Relaxed structures: VGe2

In VGe2, every V atom was replaced by Mo or W. Each began in the structure of VGe2, and the atoms and the lattice relaxed within its symmetry.

VGe2 (P6222), relaxed in MS-PBEl (VASP):
{"group": "P6_222", "cell": {"a": 4.772, "c": 6.571}, "sites": [["Ge", "6i", 0.1663, 0.3326, 0], ["V", "3c", 0, 0.5, "2/3"]]}

VGe2 (P6222), relaxed in SCAN (VASP):
{"group": "P6_222", "cell": {"a": 4.759, "c": 6.562}, "sites": [["Ge", "6i", 0.1666, 0.3332, 0], ["V", "3c", 0, 0.5, "2/3"]]}

MoGe2 (P6222), relaxed in r2SCAN (our DFT code):
{"group": "P6_222", "cell": {"a": 4.806, "c": 6.765}, "sites": [["Ge", "6i", 0.1664, 0.3328, 0], ["Mo", "3c", 0, 0.5, "2/3"]]}

MoGe2 (P6222), relaxed in PBEsol (our DFT code):
{"group": "P6_222", "cell": {"a": 4.78, "c": 6.747}, "sites": [["Ge", "6i", 0.1666, 0.3332, 0], ["Mo", "3c", 0, 0.5, "2/3"]]}

MoGe2 (P6222), relaxed in MS-PBEl (VASP):
{"group": "P6_222", "cell": {"a": 4.798, "c": 6.766}, "sites": [["Ge", "6i", 0.1666, 0.3332, 0], ["Mo", "3c", 0, 0.5, "2/3"]]}

MoGe2 (P6222), relaxed in SCAN (VASP):
{"group": "P6_222", "cell": {"a": 4.778, "c": 6.772}, "sites": [["Ge", "6i", 0.1671, 0.3342, 0], ["Mo", "3c", 0, 0.5, "2/3"]]}

MoGe2 (P6222), relaxed in HSE06 (our DFT code):
{"group": "P6_222", "cell": {"a": 4.779, "c": 6.743}, "sites": [["Ge", "6i", 0.1662, 0.3325, 0], ["Mo", "3c", 0, 0.5, "2/3"]]}

WGe2 (P6222), relaxed in MS-PBEl (VASP):
{"group": "P6_222", "cell": {"a": 4.798, "c": 6.777}, "sites": [["Ge", "6i", 0.1665, 0.3329, 0], ["W", "3c", 0, 0.5, "2/3"]]}

WGe2 (P6222), relaxed in HSE06 (our DFT code):
{"group": "P6_222", "cell": {"a": 4.791, "c": 6.762}, "sites": [["Ge", "6i", 0.166, 0.332, 0], ["W", "3c", 0, 0.5, "2/3"]]}
